Relaxed structures: Pb2STe

In Pb2STe, one Te atom in 7 was replaced by Cl or Bi. All runs used one cell of 28 atoms, in which the atoms and the lattice relaxed.

Cl substituting for Te in Pb2STe (R-3m), 1 in 7, relaxed in PBEsol (VASP):
{"group": "R-3", "cell": {"a": 11.464, "c": 21.516}, "sites": [["Cl", "3a", 0, 0, 0], ["Pb", "6c", 0, 0, 0.2409], ["Pb", "18f", 0.0457, 0.8081, 0.9074], ["Pb", "18f", 0.0496, 0.8121, 0.4251], ["S", "3b", 0, 0, 0.5], ["S", "18f", 0.0399, 0.7976, 0.1688], ["Te", "18f", 0.0516, 0.8113, 0.6683]]}
